Relaxed structures: Ta5NbC3N3

Films of Ta5NbC3N3 with (010) faces were cut to different thicknesses. Each has the bulk's composition, and bare surfaces. Indices refer to the conventional cell of the ordered crystal (Amm2). On the hexagonal axes of the simpler crystal in which C and N aren't told apart, (010) is of the type {10-10}. The in-plane lattice was held at the bulk's, and all atoms relaxed.

Ta5NbC3N3 (Amm2), relaxed in PBEsol (Quantum ESPRESSO):
{"group": "Amm2", "cell": {"a": 5.84, "b": 9.087, "c": 5.235}, "sites": [["C", "2b", 0.5, 0, 0.6088], ["C", "4d", 0, 0.1974, 0.1972], ["N", "2a", 0, 0, 0.6036], ["N", "4e", 0.5, 0.198, 0.1966], ["Nb", "2b", 0.5, 0, 0.0072], ["Ta", "2a", 0, 0, 0.9938], ["Ta", "8f", 0.2494, 0.1668, 0.4997]]}

The (010) surface of Ta5NbC3N3 (Amm2), 4.5 Å film, relaxed in r2SCAN (VASP):
12
Lattice="5.8732 0 0 0 5.273 0 0 0 16.5972" pbc="T T F"
N 2.937 1.468 6.552
C 0 1.563 6.552
Ta 1.462 0.199 6.924
Ta 4.411 0.199 6.924
Nb 2.937 2.475 8.299
Ta 0 2.609 8.299
C 2.937 4.5 8.299
N 0 4.649 8.299
Ta 1.462 0.199 9.673
Ta 4.411 0.199 9.673
N 2.937 1.468 10.045
C 0 1.563 10.046

The (010) surface of Ta5NbC3N3 (Amm2), 4.5 Å film, relaxed in PBEsol (Quantum ESPRESSO):
12
Lattice="5.8401 0 0 0 5.2346 0 0 0 16.5972" pbc="T T F"
C 0 1.56 6.545
N 2.92 1.458 6.56
Ta 1.453 0.178 6.926
Ta 4.387 0.178 6.926
Nb 2.92 2.463 8.299
Ta 0 2.596 8.299
C 2.92 4.486 8.299
N 0 4.646 8.299
Ta 1.453 0.178 9.671
Ta 4.387 0.178 9.671
N 2.92 1.458 10.037
C 0 1.56 10.052

The (010) surface of Ta5NbC3N3 (Amm2), 9.1 Å film, relaxed in r2SCAN (VASP):
24
Lattice="5.8732 0 0 0 5.273 0 0 0 21.1403" pbc="T T F"
N 2.937 1.587 6.528
C 0 1.741 6.599
Ta 1.452 0.38 6.912
Ta 4.421 0.38 6.912
C 2.937 4.575 8.144
N 0 4.66 8.198
Nb 2.937 2.517 8.367
Ta 0 2.61 8.46
Ta 1.467 5.151 9.782
Ta 4.406 5.151 9.782
N 2.937 1.468 10.147
C 0 1.418 10.198
C 0 4.055 10.942
N 2.937 4.104 10.993
Ta 1.467 2.515 11.359
Ta 4.406 2.515 11.359
Ta 0 5.246 12.681
Nb 2.937 5.154 12.773
N 0 2.023 12.942
C 2.937 1.939 12.996
Ta 1.452 3.016 14.228
Ta 4.421 3.016 14.228
C 0 4.378 14.541
N 2.937 4.223 14.612

The (010) surface of Ta5NbC3N3 (Amm2), 9.1 Å film, relaxed in PBEsol (Quantum ESPRESSO):
24
Lattice="5.8401 0 0 0 5.2346 0 0 0 21.1403" pbc="T T F"
N 2.92 1.576 6.528
C 0 1.747 6.628
Ta 1.443 0.359 6.929
Ta 4.397 0.359 6.929
N 0 4.643 8.22
C 2.92 4.553 8.162
Nb 2.92 2.492 8.369
Ta 0 2.596 8.494
Ta 1.464 5.116 9.78
Ta 4.376 5.116 9.78
N 2.92 1.457 10.148
C 0 1.395 10.23
C 0 4.012 10.911
N 2.92 4.075 10.992
Ta 1.464 2.499 11.36
Ta 4.376 2.499 11.36
Ta 0 5.213 12.646
Nb 2.92 5.109 12.772
N 0 2.026 12.92
C 2.92 1.936 12.978
Ta 1.443 2.976 14.212
Ta 4.397 2.976 14.212
C 0 4.364 14.512
N 2.92 4.193 14.612

The (010) surface of Ta5NbC3N3 (Amm2), 13.6 Å film, relaxed in r2SCAN (VASP):
36
Lattice="5.8732 0 0 0 5.273 0 0 0 25.6834" pbc="T T F"
N 2.937 1.62 6.499
C 0 1.762 6.552
Ta 1.457 0.411 6.893
Ta 4.416 0.411 6.893
C 2.937 4.63 8.142
N 0 4.711 8.193
Nb 2.937 2.565 8.331
Ta 0 2.662 8.398
Ta 1.464 5.203 9.783
Ta 4.409 5.203 9.783
C 0 1.496 10.114
N 2.937 1.525 10.091
C 0 4.139 11.006
N 2.937 4.159 11.01
Ta 1.463 2.552 11.328
Ta 4.41 2.552 11.328
N 0 1.97 12.842
C 2.937 1.953 12.842
Nb 2.937 5.142 12.842
Ta 0 5.192 12.842
Ta 1.463 2.552 14.355
Ta 4.41 2.552 14.355
C 0 4.139 14.677
N 2.937 4.159 14.673
C 0 1.496 15.569
N 2.937 1.525 15.593
Ta 1.464 5.203 15.9
Ta 4.409 5.203 15.9
Ta 0 2.662 17.285
Nb 2.937 2.565 17.352
C 2.937 4.63 17.541
N 0 4.711 17.49
Ta 1.457 0.411 18.79
Ta 4.416 0.411 18.79
C 0 1.762 19.132
N 2.937 1.62 19.185

The (010) surface of Ta5NbC3N3 (Amm2), 13.6 Å film, relaxed in PBEsol (Quantum ESPRESSO):
36
Lattice="5.8401 0 0 0 5.2346 0 0 0 25.6834" pbc="T T F"
N 2.92 1.607 6.525
C 0 1.755 6.582
Ta 1.449 0.385 6.929
Ta 4.391 0.385 6.929
C 2.92 4.608 8.181
N 0 4.695 8.234
Nb 2.92 2.542 8.352
Ta 0 2.646 8.429
Ta 1.459 5.168 9.803
Ta 4.381 5.168 9.803
C 0 1.483 10.144
N 2.92 1.51 10.112
C 0 4.107 11.01
N 2.92 4.125 11.021
Ta 1.458 2.536 11.336
Ta 4.382 2.536 11.336
C 2.92 1.948 12.842
N 0 1.971 12.842
Nb 2.92 5.104 12.842
Ta 0 5.157 12.842
Ta 1.458 2.536 14.347
Ta 4.382 2.536 14.347
C 0 4.107 14.674
N 2.92 4.125 14.662
C 0 1.483 15.539
N 2.92 1.51 15.572
Ta 1.459 5.168 15.881
Ta 4.381 5.168 15.881
Nb 2.92 2.542 17.331
Ta 0 2.646 17.254
N 0 4.695 17.45
C 2.92 4.608 17.503
Ta 1.449 0.385 18.754
Ta 4.391 0.385 18.754
C 0 1.755 19.102
N 2.92 1.607 19.158
